Relaxed structures: AgBiSe2

In AgBiSe2, every Bi atom was replaced by Sc, As, In or Sb. Each began in the structure of AgBiSe2, and the atoms and the lattice relaxed within its symmetry.

AgBiSe2 (P4/mmm), unstable to distortion according to a learned potential, relaxed in PBE (Quantum ESPRESSO):
{"group": "P4/mmm", "cell": {"a": 4.202, "c": 5.761}, "sites": [["Ag", "1a", 0, 0, 0], ["Bi", "1d", 0.5, 0.5, 0.5], ["Se", "1b", 0, 0, 0.5], ["Se", "1c", 0.5, 0.5, 0]]}

AgAsSe2 (P4/mmm), unstable to distortion according to a learned potential, relaxed in PBE (Quantum ESPRESSO):
{"group": "P4/mmm", "cell": {"a": 3.958, "c": 5.458}, "sites": [["Ag", "1a", 0, 0, 0], ["As", "1d", 0.5, 0.5, 0.5], ["Se", "1b", 0, 0, 0.5], ["Se", "1c", 0.5, 0.5, 0]]}

AgInSe2 (P4/mmm), unstable to distortion according to a learned potential, relaxed in PBE (Quantum ESPRESSO):
{"group": "P4/mmm", "cell": {"a": 4.044, "c": 5.623}, "sites": [["Ag", "1a", 0, 0, 0], ["In", "1d", 0.5, 0.5, 0.5], ["Se", "1b", 0, 0, 0.5], ["Se", "1c", 0.5, 0.5, 0]]}

AgSbSe2 (P4/mmm), unstable to distortion according to a learned potential, relaxed in PBE (Quantum ESPRESSO):
{"group": "P4/mmm", "cell": {"a": 4.124, "c": 5.65}, "sites": [["Ag", "1a", 0, 0, 0], ["Sb", "1d", 0.5, 0.5, 0.5], ["Se", "1b", 0, 0, 0.5], ["Se", "1c", 0.5, 0.5, 0]]}

AgInSe2 (P4/mmm), held on the lattice of AgBiSe2, relaxed in PBE (Quantum ESPRESSO):
{"group": "P4/mmm", "cell": {"a": 4.202, "c": 5.761}, "sites": [["Ag", "1a", 0, 0, 0], ["In", "1d", 0.5, 0.5, 0.5], ["Se", "1b", 0, 0, 0.5], ["Se", "1c", 0.5, 0.5, 0]]}
